Relaxed structures from a DFT study of interstitial Pd in Si3N4 (P31c)

They can include metastable forms and reference structures, such as a clean host or a free molecule. Learned potentials proposed many of the starting structures, and made any amorphous part.

A periodic cell (N48PdSi36, charge +2), relaxed in r2SCAN:
85
Lattice="3.8763 -6.7139 5.6197 -7.7525 0 5.6197 -3.8763 -6.7139 -5.6197" pbc="T T T"
N -3.871 -6.726 -3.952
N -2.657 -8.862 -2.569
N -6.341 -6.721 -2.589
N -2.621 -4.616 -2.583
N -1.674 -11.123 -1.254
N -5.038 -9.326 -1.266
N -8.799 -6.434 -1.278
N -1.006 -6.389 -1.256
N -1.109 -2.679 -1.269
Si -5.487 -6.205 -1.203
Si -2.547 -5.6 -1.154
N -5.645 -4.423 -1.216
Si -3.551 -8.443 -1.149
N -3.868 -6.73 -1.148
Si -1.35 -9.996 0.02
Si -6.17 -9.639 0.003
Si -8.035 -7.322 -0.002
Si -0.213 -7.267 0.029
Si -5.094 -3.244 0.036
Si -2.258 -2.907 0.011
N -2.632 -8.84 0.242
N -6.4 -6.64 0.249
N -2.68 -4.581 0.217
Pd -7.169 -4.519 0.341
N -5.573 -9.021 1.527
N -1.032 -7.014 1.547
N -1.668 -2.33 1.54
Si 0.319 -11.744 1.648
N -1.149 -10.816 1.565
N -8.781 -7.045 1.551
N -4.925 -4.023 1.602
Si -1.618 -0.598 1.644
Si -10.32 -7.856 1.668
Si -2.553 -7.838 1.652
Si -5.497 -7.3 1.679
N -3.879 -6.714 1.655
Si -3.509 -5.024 1.676
N -7.722 -4.498 2.402
N -3.893 -11.208 2.503
N 0.018 -4.485 2.52
Si -4.115 -12.904 2.805
Si -2.336 -10.536 2.783
Si -5.247 -10.162 2.809
Si -7.971 -6.227 2.836
Si -0.211 -6.17 2.824
Si 1.588 -3.837 2.835
Si -1.328 -3.451 2.827
Si -9.125 -3.436 2.813
Si -6.1 -3.801 2.864
N -6.514 -11.322 3.038
N -2.666 -8.858 3.04
N -6.319 -6.695 3.047
N 1.43 -6.712 3.047
N -6.529 -2.147 3.05
N -2.593 -4.622 3.054
N -5.04 -9.344 4.348
Si -3.57 -8.423 4.442
N -1.017 -6.43 4.356
N -5.578 -4.417 4.381
Si -6.453 -12.314 4.456
N -3.862 -6.728 4.478
Si -5.498 -6.152 4.486
Si 2.253 -6.138 4.464
Si -2.536 -5.609 4.475
Si -7.421 -1.709 4.472
N -7.762 -8.951 5.322
N 0.062 -8.932 5.267
N -3.862 -2.265 5.31
Si -6.201 -9.605 5.623
Si -0.187 -7.248 5.618
Si -5.222 -3.29 5.658
N -6.536 -11.301 5.848
N -2.66 -8.939 5.866
N -6.322 -6.751 5.859
N 1.439 -6.729 5.858
N -2.655 -4.6 5.858
N -6.486 -2.114 5.853
N -1.026 -7.063 7.141
N -5.552 -9.044 7.151
N -5.025 -4.108 7.176
Si -2.562 -7.854 7.288
Si -5.503 -7.304 7.283
N -3.869 -6.738 7.275
Si -3.56 -5.032 7.275
N -3.877 -6.732 10.088

A periodic cell (N48PdSi36, charge +2, atomic moments summing to 1.8 μB), relaxed in r2SCAN:
85
Lattice="3.8763 -6.7139 5.6197 -7.7525 0 5.6197 -3.8763 -6.7139 -5.6197" pbc="T T T"
N -3.881 -6.712 -3.975
N -2.622 -8.862 -2.587
N -6.328 -6.703 -2.589
N -2.617 -4.619 -2.595
N -1.701 -11.119 -1.27
N -5.017 -9.345 -1.284
N -8.785 -6.386 -1.283
N -1.026 -6.401 -1.269
N -5.56 -4.402 -1.278
N -1.166 -2.617 -1.279
Si -3.557 -8.412 -1.157
N -3.872 -6.719 -1.167
Si -5.498 -6.13 -1.179
Si -2.564 -5.588 -1.159
Si -1.365 -9.998 0.014
Si -6.189 -9.622 -0.05
Si -7.957 -7.263 -0.05
Si -0.223 -7.252 0.014
Si -5.227 -3.276 0.001
Si -2.307 -2.891 0
N -2.637 -8.833 0.225
N -6.329 -6.734 0.208
N -2.668 -4.579 0.221
N -1.147 -10.794 1.542
N -1.024 -7.044 1.541
N -5.043 -4.107 1.532
N -1.675 -2.316 1.53
N -5.671 -9.025 1.568
Si -10.36 -7.851 1.623
Si -5.497 -7.25 1.625
N -8.735 -7.115 1.567
N -3.874 -6.717 1.644
Si -3.565 -5.007 1.639
Si -1.64 -0.586 1.639
Si 0.312 -11.722 1.651
Si -2.558 -7.843 1.651
N -3.859 -11.203 2.475
N -7.756 -4.455 2.474
N -0.023 -4.492 2.474
Pd -7.762 -8.959 2.669
Si -4.087 -12.89 2.798
Si -2.292 -10.536 2.817
Si -5.17 -10.175 2.831
Si -0.228 -6.182 2.816
Si -7.989 -6.105 2.831
Si 1.522 -3.871 2.831
Si -6.18 -3.81 2.798
Si -9.117 -3.433 2.816
Si -1.37 -3.449 2.797
N -6.527 -11.27 3.034
N -2.693 -8.857 3.025
N -6.362 -6.728 3.034
N 1.426 -6.673 3.024
N -2.643 -4.602 3.031
N -6.542 -2.13 3.031
N -1.032 -6.414 4.343
N -5.585 -4.417 4.337
N -5.032 -9.343 4.351
Si -2.562 -5.607 4.441
Si -7.453 -1.698 4.44
Si -6.448 -12.305 4.463
Si -3.559 -8.419 4.462
N -3.884 -6.721 4.454
Si -5.507 -6.146 4.463
Si 2.239 -6.143 4.461
N -7.755 -8.954 5.261
N -0.002 -8.954 5.318
N -3.879 -2.24 5.256
Si -6.17 -9.614 5.634
Si -0.225 -7.268 5.621
Si -5.24 -3.262 5.569
N -6.543 -11.297 5.845
N -2.633 -8.834 5.84
N -6.332 -6.733 5.845
N 1.417 -6.736 5.841
N -2.669 -4.583 5.828
N -6.512 -2.115 5.827
N -5.589 -9.025 7.161
N -1.039 -7.009 7.151
Si -3.532 -5.049 7.242
N -4.983 -4.01 7.186
Si -2.555 -7.843 7.259
Si -5.515 -7.298 7.27
N -3.882 -6.721 7.264
N -3.88 -6.71 10.073

A periodic cell (N48PdSi36, charge +4), relaxed in r2SCAN:
85
Lattice="3.8763 -6.7139 5.6197 -7.7525 0 5.6197 -3.8763 -6.7139 -5.6197" pbc="T T T"
N -3.97 -6.761 -4.08
Pd -2.369 -6.944 -2.804
N -2.883 -8.923 -2.648
N -2.605 -4.714 -2.617
N -6.392 -6.687 -2.536
N -1.697 -11.115 -1.265
N -8.81 -6.423 -1.251
N -0.978 -6.38 -1.292
N -5.506 -4.382 -1.288
N -1.201 -2.598 -1.342
N -5.125 -9.341 -1.24
N -3.816 -6.73 -1.181
Si -5.54 -6.093 -1.148
Si -3.67 -8.513 -1.04
Si -2.514 -5.49 -1
Si -2.308 -2.821 -0.054
Si -1.343 -9.991 -0.007
Si -7.984 -7.263 0.014
Si -0.169 -7.302 0.02
Si -5.231 -3.258 0.012
Si -6.252 -9.61 0.063
N -2.616 -8.836 0.217
N -6.303 -6.747 0.222
N -2.61 -4.49 0.305
Si 0.257 -1.814 1.417
N -1.179 -10.815 1.531
N -5.558 -9.026 1.541
N -1.019 -7.007 1.505
N -5.019 -4.083 1.527
N -1.48 -2.251 1.511
Si 0.268 -11.688 1.56
Si -5.469 -7.307 1.642
N -8.563 -6.908 1.588
N -3.841 -6.701 1.575
Si -2.536 -7.832 1.653
Si -3.581 -4.997 1.681
Si -1.813 -0.441 1.666
N -3.878 -11.179 2.525
N -0.022 -4.458 2.491
N -7.681 -4.402 2.526
Si -4.172 -12.843 2.839
Si -2.319 -10.52 2.823
Si -5.234 -10.149 2.82
Si -0.231 -6.176 2.802
Si -7.74 -6.062 2.793
Si 1.598 -3.927 2.813
Si -6.1 -3.773 2.829
Si -9.066 -3.439 2.753
Si -1.391 -3.496 2.896
N -6.507 -11.321 3.04
N -2.649 -8.838 3.025
N 1.414 -6.667 3.014
N -6.484 -2.1 2.998
N -6.203 -6.674 3.051
N -2.673 -4.582 3.059
N -5.028 -9.325 4.339
N -1.034 -6.38 4.325
N -5.502 -4.4 4.338
Si -7.453 -1.69 4.317
Si -3.554 -8.417 4.448
Si 2.229 -6.135 4.436
Si -6.443 -12.317 4.452
N -3.839 -6.722 4.465
Si -5.437 -6.121 4.481
Si -2.564 -5.588 4.486
N -7.754 -8.965 5.28
N -3.922 -2.229 5.343
N 0.005 -8.918 5.365
Si -6.169 -9.603 5.59
Si -0.272 -7.224 5.614
Si -5.228 -3.299 5.626
N -6.621 -2.251 5.73
N -6.545 -11.296 5.831
N -2.622 -8.822 5.828
N -6.314 -6.724 5.833
N 1.378 -6.701 5.823
N -2.689 -4.581 5.862
N -5.6 -9.038 7.142
N -1.045 -6.974 7.145
Si -2.555 -7.817 7.23
N -5.045 -4.102 7.162
Si -5.51 -7.296 7.261
N -3.888 -6.723 7.284
Si -3.565 -5.024 7.283
N -3.901 -6.719 10.085

A periodic cell (N48PdSi36), relaxed in r2SCAN:
85
Lattice="3.8763 -6.7139 5.6197 -7.7525 0 5.6197 -3.8763 -6.7139 -5.6197" pbc="T T T"
N -3.894 -6.706 -3.987
N -2.732 -8.843 -2.617
N -6.339 -6.686 -2.601
N -2.642 -4.601 -2.598
N -1.719 -11.129 -1.259
N -5.045 -9.335 -1.283
N -8.779 -6.414 -1.279
N -1.026 -6.38 -1.261
N -5.572 -4.398 -1.28
N -1.164 -2.628 -1.28
Si -3.583 -8.408 -1.171
N -3.885 -6.708 -1.17
Si -5.514 -6.129 -1.179
Si -2.569 -5.585 -1.171
Si -1.372 -9.998 0.008
Si -6.183 -9.608 -0.009
Si -7.972 -7.265 -0.009
Si -0.223 -7.246 0.007
Si -5.225 -3.276 -0.003
Si -2.309 -2.889 -0.004
N -2.631 -8.818 0.203
N -6.332 -6.732 0.208
N -2.675 -4.573 0.212
N -1.166 -10.801 1.54
N -5.534 -9.022 1.511
N -8.808 -6.999 1.51
N -1.021 -7.02 1.538
N -5.035 -4.093 1.531
N -1.693 -2.316 1.528
Si 0.303 -11.724 1.638
Si -10.338 -7.831 1.622
Si -2.554 -7.833 1.637
Si -5.491 -7.28 1.622
N -3.864 -6.707 1.633
Si -3.56 -5.006 1.638
Si -1.642 -0.582 1.638
N -3.885 -11.182 2.497
N -7.761 -4.49 2.496
N 0.01 -4.477 2.496
Si -4.108 -12.868 2.803
Si -2.316 -10.532 2.812
Si -5.251 -10.149 2.815
Si -7.973 -6.189 2.813
Si -0.213 -6.161 2.812
Si -6.19 -3.838 2.802
Si 1.588 -3.813 2.815
Si -9.107 -3.454 2.811
Si -1.34 -3.441 2.801
N -6.485 -11.378 3
Pd -7.75 -8.963 3.024
N -2.662 -8.842 3.023
N 1.424 -6.706 3.022
N -6.294 -6.646 3.001
N -2.623 -4.601 3.02
N -6.548 -2.146 3.02
N -1.024 -6.405 4.34
N -5.565 -4.399 4.337
Si -6.438 -12.329 4.448
N -5.013 -9.354 4.361
Si -3.552 -8.417 4.449
Si -5.492 -6.128 4.448
Si 2.239 -6.148 4.448
Si -2.553 -5.593 4.442
Si -7.445 -1.714 4.442
N -3.868 -6.716 4.45
N -7.755 -8.954 5.329
N -0.003 -8.952 5.301
N -3.88 -2.241 5.305
Si -6.166 -9.619 5.626
Si -0.226 -7.268 5.617
Si -5.232 -3.276 5.61
N -6.559 -11.3 5.823
N -2.623 -8.83 5.833
N -6.324 -6.746 5.824
N 1.417 -6.744 5.832
N -2.668 -4.58 5.827
N -6.512 -2.12 5.828
N -1.03 -7.023 7.149
N -5.049 -4.131 7.13
N -5.572 -9.039 7.157
Si -3.562 -5.039 7.241
Si -2.557 -7.847 7.258
Si -5.509 -7.306 7.257
N -3.88 -6.735 7.252
N -3.883 -6.728 10.07

A periodic cell (N48PdSi36, charge -2), relaxed in r2SCAN:
85
Lattice="3.8763 -6.7139 5.6197 -7.7525 0 5.6197 -3.8763 -6.7139 -5.6197" pbc="T T T"
N -3.899 -6.715 -3.98
N -2.7 -8.862 -2.619
N -6.395 -6.641 -2.617
N -2.631 -4.604 -2.618
N -5.057 -9.313 -1.302
N -1.022 -6.392 -1.282
N -5.56 -4.389 -1.287
N -1.159 -2.633 -1.299
N -1.804 -11.139 -1.249
Si -3.586 -8.413 -1.181
N -3.895 -6.705 -1.186
N -8.716 -6.509 -1.173
Si -5.551 -6.129 -1.208
Si -2.571 -5.588 -1.186
Si -1.383 -10 -0.003
Si -6.144 -9.621 0.036
Si -0.226 -7.244 0.005
Si -5.229 -3.254 -0.026
Si -2.306 -2.879 -0.02
Si -7.928 -7.327 0.058
N -2.61 -8.792 0.185
N -6.313 -6.728 0.219
N -2.658 -4.569 0.2
N -5.287 -8.973 1.403
N -1.145 -10.791 1.529
N -1.03 -6.995 1.521
N -5.027 -4.069 1.504
N -1.713 -2.307 1.524
Si 0.307 -11.728 1.616
Si -10.334 -7.843 1.622
Si -2.557 -7.822 1.63
Si -5.442 -7.288 1.602
N -8.79 -7.034 1.557
N -3.839 -6.668 1.636
Si -3.552 -4.981 1.634
Si -1.683 -0.557 1.657
N -3.845 -11.113 2.466
N -7.754 -4.477 2.466
N -0.049 -4.478 2.507
Si -4.298 -12.759 2.809
Si -2.306 -10.515 2.801
Si -5.352 -10.155 2.779
Si -7.962 -6.167 2.8
Si -0.23 -6.16 2.811
Si 1.553 -3.857 2.764
Si -6.184 -3.802 2.766
Si -9.108 -3.436 2.777
Si -1.373 -3.431 2.808
N -6.026 -11.862 2.912
N -2.6 -8.81 3.026
N -6.311 -6.696 2.988
N 1.409 -6.706 3.01
N -2.652 -4.58 3.033
N -6.566 -2.124 2.995
Pd -7.595 -9.536 3.076
N -1.034 -6.413 4.336
N -5.564 -4.396 4.273
N -4.971 -9.359 4.357
Si -3.541 -8.413 4.43
N -3.873 -6.711 4.436
Si 2.231 -6.152 4.44
Si -5.498 -6.13 4.425
Si -7.447 -1.706 4.428
Si -6.358 -12.421 4.49
Si -2.562 -5.579 4.469
N 0.006 -8.96 5.249
N -7.774 -8.942 5.342
N -3.869 -2.293 5.39
Si -6.168 -9.615 5.569
Si -0.225 -7.279 5.611
Si -5.262 -3.322 5.607
N -6.552 -11.308 5.801
N -2.622 -8.809 5.825
N -6.333 -6.756 5.788
N 1.419 -6.764 5.814
N -2.64 -4.581 5.843
N -6.513 -2.111 5.81
N -5.288 -4.323 6.989
N -5.575 -9.023 7.128
N -0.996 -7.09 7.128
Si -2.577 -7.782 7.238
Si -5.487 -7.261 7.229
N -3.887 -6.662 7.262
Si -3.531 -4.824 7.386
N -3.891 -6.728 10.094

A periodic cell (N48PdSi36, charge -4), relaxed in r2SCAN:
85
Lattice="3.8763 -6.7139 5.6197 -7.7525 0 5.6197 -3.8763 -6.7139 -5.6197" pbc="T T T"
N -3.889 -6.7 -3.977
N -6.401 -6.61 -2.623
N -2.632 -4.585 -2.621
N -2.86 -8.801 -2.544
N -1.77 -11.119 -1.269
N -5.093 -9.323 -1.269
N -1.04 -6.4 -1.299
N -5.566 -4.374 -1.291
N -1.165 -2.619 -1.304
N -8.732 -6.491 -1.168
Si -5.566 -6.107 -1.209
Si -2.578 -5.578 -1.194
Si -3.652 -8.39 -1.121
N -3.923 -6.665 -1.137
Si -1.398 -10.003 -0.023
Si -7.942 -7.349 0.043
Si -0.248 -7.295 -0.027
Si -5.204 -3.277 -0.01
Si -2.283 -2.867 -0.013
Si -6.188 -9.631 0.057
N -2.621 -8.782 0.208
N -6.336 -6.7 0.206
N -2.649 -4.556 0.197
N -5.264 -8.929 1.374
N -1.169 -10.788 1.53
N -1.018 -6.989 1.512
N -5.009 -4.07 1.547
N -1.71 -2.291 1.532
Si 0.3 -11.721 1.615
Si -2.549 -7.811 1.641
Si -5.441 -7.255 1.578
N -8.796 -7.014 1.552
N -3.828 -6.647 1.648
Si -3.52 -4.967 1.646
Si -10.324 -7.908 1.662
Si -1.665 -0.537 1.661
N -3.902 -11.082 2.493
Pd -7.752 -9.489 2.477
N -7.748 -4.449 2.5
N 0.04 -4.447 2.478
Si 1.736 -3.756 2.646
Si -4.319 -12.736 2.819
Si -2.339 -10.509 2.795
Si -5.464 -10.091 2.805
Si -7.965 -6.14 2.788
Si -0.192 -6.129 2.797
Si -9.118 -3.384 2.754
Si -1.285 -3.41 2.814
N -6.102 -11.839 2.94
Si -6.152 -3.827 2.873
N -2.62 -8.803 3.037
N 1.392 -6.762 3.049
N -6.298 -6.645 2.959
N -2.585 -4.583 3.019
N -6.514 -2.153 3.035
N -1.015 -6.42 4.32
N -4.998 -9.339 4.378
N -3.866 -6.705 4.435
Si -5.501 -6.112 4.424
Si 2.22 -6.121 4.427
Si -2.536 -5.586 4.445
N -5.58 -4.39 4.408
Si -7.449 -1.696 4.421
Si -6.381 -12.412 4.511
Si -3.556 -8.417 4.452
N -7.795 -8.979 5.319
N 0.019 -8.961 5.27
N -3.89 -2.302 5.317
Si -6.173 -9.552 5.627
Si -0.206 -7.273 5.606
N -6.357 -6.865 5.688
N -6.557 -11.282 5.806
N -2.597 -8.855 5.818
N 1.423 -6.739 5.822
N -2.58 -4.621 5.836
N -6.572 -2.095 5.807
Si -5.275 -3.343 5.959
N -5.269 -4.99 7.047
N -5.579 -8.958 7.141
N -0.971 -7.097 7.136
Si -5.451 -6.978 7.183
N -3.753 -6.795 7.242
Si -2.506 -7.889 7.253
Si -3.495 -5.007 7.318
N -3.905 -6.718 10.08

A periodic cell (N48PdSi36, charge -3, atomic moments summing to 0.4 μB), relaxed in r2SCAN:
85
Lattice="3.8763 -6.7139 5.6197 -7.7525 0 5.6197 -3.8763 -6.7139 -5.6197" pbc="T T T"
N -3.895 -6.716 -3.98
N -2.696 -8.855 -2.616
N -6.392 -6.633 -2.633
N -2.626 -4.613 -2.62
N -5.056 -9.322 -1.291
N -1.019 -6.39 -1.281
N -5.555 -4.39 -1.29
N -1.148 -2.648 -1.303
N -1.922 -11.116 -1.164
Si -3.587 -8.415 -1.177
N -3.897 -6.704 -1.185
N -8.709 -6.506 -1.176
Si -5.553 -6.131 -1.219
Si -2.571 -5.591 -1.187
Si -1.414 -9.993 0.027
Si -6.156 -9.644 0.048
Si -0.231 -7.243 0.013
Si -5.214 -3.256 -0.034
Si -2.296 -2.877 -0.022
Si -7.927 -7.324 0.051
N -2.615 -8.76 0.201
N -6.312 -6.72 0.213
N -2.653 -4.569 0.2
N -5.295 -8.97 1.4
N -1.136 -10.785 1.549
N -1.033 -6.971 1.527
N -5.017 -4.066 1.497
N -1.706 -2.308 1.525
Si 0.308 -11.732 1.611
Si -10.332 -7.847 1.618
Si -2.555 -7.801 1.643
Si -5.443 -7.288 1.596
N -8.79 -7.03 1.552
N -3.843 -6.657 1.641
Si -3.543 -4.976 1.642
Si -1.68 -0.552 1.637
N -3.837 -11.097 2.454
N -7.751 -4.485 2.458
N -0.02 -4.467 2.516
Si -4.309 -12.741 2.797
Si -2.305 -10.507 2.805
Si -5.38 -10.164 2.769
Si -7.957 -6.178 2.799
Si -0.221 -6.142 2.816
Si 1.625 -3.86 2.778
Si -6.181 -3.81 2.754
Si -9.106 -3.445 2.771
Si -1.349 -3.435 2.813
N -5.997 -11.883 2.903
N -2.596 -8.801 3.031
N -6.301 -6.684 2.98
N 1.405 -6.718 2.999
N -2.639 -4.58 3.04
N -6.555 -2.135 2.989
Pd -7.641 -9.485 3.12
N -1.029 -6.401 4.343
N -5.552 -4.398 4.251
N -4.978 -9.358 4.354
Si -3.545 -8.413 4.433
N -3.869 -6.71 4.432
Si -5.492 -6.129 4.424
Si 2.274 -6.108 4.387
Si -7.438 -1.713 4.421
Si -6.365 -12.426 4.47
Si -2.562 -5.567 4.503
N 0.017 -8.96 5.238
N -7.795 -8.943 5.382
N -3.865 -2.288 5.379
Si -6.185 -9.622 5.557
Si -0.2 -7.272 5.6
Si -5.26 -3.315 5.583
N -6.56 -11.314 5.792
N -2.612 -8.827 5.815
N -6.333 -6.772 5.778
N 1.451 -6.773 5.778
N -6.506 -2.104 5.8
N -2.681 -4.589 5.887
N -5.332 -4.319 6.927
N -5.589 -9.043 7.123
N -0.98 -7.099 7.117
Si -2.566 -7.792 7.228
Si -5.486 -7.282 7.222
N -3.888 -6.722 7.232
Si -3.646 -4.859 7.519
N -3.875 -6.749 10.106

A periodic cell (N48PdSi36, charge -1, atomic moments summing to 0.6 μB), relaxed in r2SCAN:
85
Lattice="3.8763 -6.7139 5.6197 -7.7525 0 5.6197 -3.8763 -6.7139 -5.6197" pbc="T T T"
N -3.916 -6.702 -3.989
N -2.775 -8.813 -2.629
N -6.357 -6.67 -2.606
N -2.655 -4.6 -2.596
N -5.053 -9.322 -1.29
N -8.787 -6.428 -1.288
N -5.588 -4.394 -1.281
N -1.159 -2.644 -1.281
N -1.708 -11.13 -1.245
Si -3.594 -8.397 -1.168
N -3.899 -6.696 -1.164
N -1.033 -6.388 -1.246
Si -5.531 -6.123 -1.179
Si -2.57 -5.586 -1.172
Si -1.371 -9.998 0.024
Si -6.173 -9.599 -0.004
Si -7.987 -7.261 -0.003
Si -0.223 -7.246 0.024
Si -5.224 -3.278 -0.008
Si -2.308 -2.887 -0.009
N -2.62 -8.802 0.198
N -6.343 -6.727 0.209
N -2.675 -4.567 0.208
N -5.414 -9.005 1.448
N -8.882 -6.902 1.449
N -1.195 -10.82 1.549
N -1.023 -6.986 1.548
N -5.028 -4.089 1.526
N -1.7 -2.312 1.523
Si 0.291 -11.724 1.638
Si -10.348 -7.814 1.609
Si -2.548 -7.823 1.638
Si -5.471 -7.279 1.608
N -3.848 -6.691 1.631
Si -3.55 -4.997 1.64
Si -1.656 -0.578 1.641
N -3.931 -11.157 2.519
N -7.759 -4.539 2.517
N 0.054 -4.451 2.517
Si -4.132 -12.847 2.799
Si -2.35 -10.532 2.812
Si -5.34 -10.106 2.815
Si -7.966 -6.283 2.815
Si -0.194 -6.132 2.812
Si -6.195 -3.868 2.799
Si 1.669 -3.758 2.815
Si -9.091 -3.484 2.811
Si -1.309 -3.432 2.798
N -6.49 -11.43 2.988
Pd -7.757 -8.956 3.04
N -2.657 -8.834 3.024
N 1.43 -6.716 3.024
N -6.247 -6.624 2.99
N -2.599 -4.594 3.013
N -6.554 -2.17 3.016
N -1.012 -6.394 4.34
N -5.548 -4.397 4.329
N -5.019 -9.344 4.374
Si -3.554 -8.416 4.449
Si 2.24 -6.148 4.448
Si -2.54 -5.582 4.44
Si -7.442 -1.73 4.441
Si -6.442 -12.343 4.45
N -3.851 -6.71 4.456
Si -5.477 -6.124 4.451
N -0.002 -8.953 5.292
N -3.879 -2.24 5.32
N -7.756 -8.953 5.437
Si -6.167 -9.618 5.643
Si -0.227 -7.269 5.611
Si -5.228 -3.289 5.617
N -6.579 -11.298 5.816
N -2.619 -8.835 5.829
N -6.315 -6.763 5.817
N 1.412 -6.747 5.83
N -2.656 -4.576 5.828
N -6.512 -2.132 5.829
N -1.03 -7.032 7.144
N -5.094 -4.245 7.067
N -5.541 -9.054 7.166
N -3.872 -6.756 7.25
Si -3.57 -5.058 7.227
Si -2.553 -7.862 7.26
Si -5.502 -7.316 7.257
N -3.887 -6.745 10.076

A periodic cell (N48PdSi36, charge +1, atomic moments summing to 0.9 μB), relaxed in r2SCAN:
85
Lattice="3.8763 -6.7139 5.6197 -7.7525 0 5.6197 -3.8763 -6.7139 -5.6197" pbc="T T T"
N -3.867 -6.726 -3.958
N -2.658 -8.864 -2.575
N -6.324 -6.714 -2.584
N -2.626 -4.615 -2.578
N -1.675 -11.126 -1.261
N -5.028 -9.34 -1.261
N -8.785 -6.439 -1.271
N -1.011 -6.404 -1.252
N -5.576 -4.417 -1.26
N -1.133 -2.652 -1.257
Si -3.55 -8.438 -1.152
N -3.858 -6.732 -1.151
Si -5.48 -6.178 -1.183
Si -2.547 -5.601 -1.149
Si -1.345 -9.997 0.011
Si -6.167 -9.632 0.012
Si -7.991 -7.317 0.007
Si -0.21 -7.27 0.026
Si -5.169 -3.262 0.024
Si -2.28 -2.906 0.021
N -2.624 -8.84 0.235
N -6.344 -6.723 0.229
N -2.661 -4.59 0.232
Pd -7.403 -4.524 0.268
N -1.146 -10.814 1.548
N -5.56 -9.035 1.542
N -1.021 -7.026 1.55
N -1.672 -2.329 1.548
N -8.769 -7.052 1.554
N -4.977 -4.062 1.577
Si -1.618 -0.597 1.648
Si 0.319 -11.741 1.653
Si -10.311 -7.855 1.662
Si -2.549 -7.842 1.651
Si -5.493 -7.307 1.664
N -3.871 -6.721 1.656
Si -3.532 -5.023 1.667
N -3.872 -11.204 2.514
N -7.746 -4.492 2.476
N 0.014 -4.488 2.517
Si -4.091 -12.897 2.815
Si -2.304 -10.539 2.799
Si -5.225 -10.166 2.818
Si -7.97 -6.21 2.84
Si -0.211 -6.173 2.827
Si -6.138 -3.816 2.846
Si 1.584 -3.838 2.829
Si -1.333 -3.453 2.828
Si -9.122 -3.438 2.834
N -6.5 -11.324 3.043
N -2.661 -8.857 3.036
N -6.318 -6.699 3.039
N 1.431 -6.707 3.043
N -2.607 -4.617 3.048
N -6.538 -2.144 3.038
N -5.024 -9.344 4.362
N -1.015 -6.422 4.359
N -5.579 -4.413 4.373
Si -6.442 -12.321 4.459
Si -3.551 -8.407 4.451
N -3.869 -6.715 4.466
Si -5.501 -6.145 4.474
Si 2.253 -6.144 4.465
Si -2.541 -5.604 4.47
Si -7.426 -1.713 4.469
N -7.754 -8.955 5.316
N 0.036 -8.952 5.302
N -3.863 -2.272 5.314
Si -6.191 -9.604 5.632
Si -0.2 -7.267 5.629
Si -5.223 -3.29 5.648
N -6.539 -11.302 5.846
N -2.612 -8.83 5.843
N -6.318 -6.75 5.855
N 1.438 -6.741 5.854
N -2.652 -4.598 5.858
N -6.493 -2.121 5.851
N -5.561 -9.041 7.167
N -1.014 -7.039 7.161
N -5.023 -4.105 7.174
Si -2.549 -7.837 7.28
Si -5.498 -7.301 7.28
N -3.867 -6.725 7.28
Si -3.555 -5.024 7.277
N -3.873 -6.731 10.088

A periodic cell (N48PdSi36, charge +3, atomic moments summing to 0.8 μB), relaxed in r2SCAN:
85
Lattice="3.8763 -6.7139 5.6197 -7.7525 0 5.6197 -3.8763 -6.7139 -5.6197" pbc="T T T"
N -3.986 -6.745 -4.057
Pd -2.286 -7.036 -2.805
N -2.936 -9.026 -2.641
N -2.651 -4.572 -2.578
N -6.396 -6.689 -2.546
N -1.698 -11.131 -1.271
N -0.944 -6.333 -1.284
N -5.512 -4.39 -1.289
N -1.192 -2.565 -1.33
N -5.134 -9.348 -1.237
N -3.794 -6.743 -1.212
N -8.805 -6.413 -1.248
Si -5.514 -6.108 -1.171
Si -3.661 -8.53 -1.066
Si -2.508 -5.469 -1.067
Si -1.341 -10.004 -0.012
Si -7.964 -7.255 0.008
Si -0.171 -7.287 0.009
Si -5.229 -3.267 0.011
Si -2.299 -2.831 -0.049
Si -6.253 -9.609 0.064
N -2.626 -8.857 0.213
N -6.281 -6.755 0.201
N -2.609 -4.507 0.29
Si 0.268 -1.784 1.449
N -1.182 -10.821 1.526
N -5.567 -9.022 1.548
N -1.016 -7.047 1.507
N -5.021 -4.091 1.527
N -1.478 -2.255 1.51
Si 0.29 -11.688 1.608
Si -2.542 -7.847 1.639
Si -5.469 -7.3 1.637
N -8.536 -6.876 1.574
N -3.839 -6.708 1.576
Si -3.571 -5.005 1.666
Si -1.8 -0.435 1.655
N -3.881 -11.176 2.523
N -0.052 -4.522 2.483
N -7.696 -4.367 2.525
Si -4.169 -12.841 2.839
Si -2.315 -10.523 2.816
Si -5.236 -10.147 2.824
Si -0.242 -6.216 2.805
Si -7.745 -6.025 2.801
Si 1.557 -3.97 2.81
Si -6.105 -3.764 2.828
Si -9.101 -3.406 2.771
Si -1.381 -3.506 2.891
N -6.508 -11.317 3.044
N -2.656 -8.841 3.024
N 1.418 -6.676 3.015
N -6.201 -6.645 3.038
N -6.472 -2.087 3.009
N -2.682 -4.581 3.059
N -5.03 -9.323 4.342
N -1.049 -6.407 4.328
N -5.508 -4.388 4.342
Si -7.443 -1.678 4.333
Si -3.555 -8.417 4.449
Si 2.236 -6.145 4.441
Si -6.445 -12.307 4.465
N -3.845 -6.721 4.466
Si -5.441 -6.111 4.479
Si -2.569 -5.587 4.481
N -7.757 -8.96 5.27
N 0.008 -8.927 5.371
N -3.927 -2.227 5.36
Si -6.173 -9.599 5.598
Si -0.274 -7.235 5.618
Si -5.24 -3.292 5.639
N -6.622 -2.239 5.749
N -6.548 -11.29 5.846
N -2.618 -8.822 5.828
N -6.313 -6.717 5.831
N 1.37 -6.705 5.819
N -2.691 -4.581 5.864
N -5.585 -9.015 7.131
N -1.046 -6.972 7.146
Si -2.556 -7.814 7.234
N -5.058 -4.116 7.164
Si -5.504 -7.288 7.253
N -3.883 -6.717 7.277
Si -3.569 -5.022 7.288
N -3.891 -6.712 10.081
